Trigonal Ag3SbTe3 from first principles

This crystal was derived from Ag3AsS3 (R3c) by replacing S by Te, then replacing As by Sb.

We optimised the atoms and lattice with plane-wave r2SCAN in our DFT code, keeping the symmetry. We then ran the hybrid HSE06@PBE (GPAW) on the result. For comparison we relaxed it with PBEsol (our DFT code).

Computing times, on virtual CPUs of a shared Intel Xeon (Granite Rapids) server
Method | k-points | One run
r2SCAN (our DFT code) | 4×4×4 | 3.5 min on 2 CPUs
r2SCAN (VASP) | 4×4×4 | not given
PBEsol (our DFT code) | 4×4×4 | 4.1 min on 1 CPU
HSE06@PBE (GPAW) | 2×2×2 | not given
One run is the wall time to compute the 14-atom cell from scratch, at fixed geometry with those k-points, plus any analysis of its bands, orbitals and charges, which differs between methods.

Spin-orbit coupling is left out of the properties listed below, though the crystal holds Sb and Te.

The crystal is trigonal (R3c). Its primitive cell in extended XYZ format, in Å:
14
Lattice="6.3103 3.6433 2.9802 -6.3103 3.6433 2.9802 0 -7.2865 2.9802" pbc="T T T"
Te 2.141 -1.199 4.69
Te -2.109 -1.254 4.69
Te 4.169 2.444 3.2
Te -0.032 2.454 4.69
Te -4.201 2.389 3.2
Te 0.032 -4.833 3.2
Sb 0 0 3.266
Sb 0 0 7.736
Ag -1.634 -3.911 5.492
Ag 2.107 4.184 4.002
Ag -2.57 3.37 5.492
Ag 2.57 -3.916 4.002
Ag 4.204 0.541 5.492
Ag -4.677 -0.268 4.002

Sb has 3 Te at 2.84 Å.

At 0 K, the machine-learned potential MACE-MPA-0+D3(BJ) finds no imaginary vibration at the zone centre.

Property | r2SCAN | HSE06@PBE | PBEsol
Band gap (eV) | 0.71 | 1.04 | 0.20
Formation energy (eV/atom) | −0.076 | n/a | −0.001
Volume per atom (Å³) | 29.36 | n/a | 27.25
Harmonic-mean electron mass (m_e) | 0.333 | n/a | n/a
Harmonic-mean hole mass (m_e) | 0.53 | n/a | n/a

In r2SCAN the gap is indirect.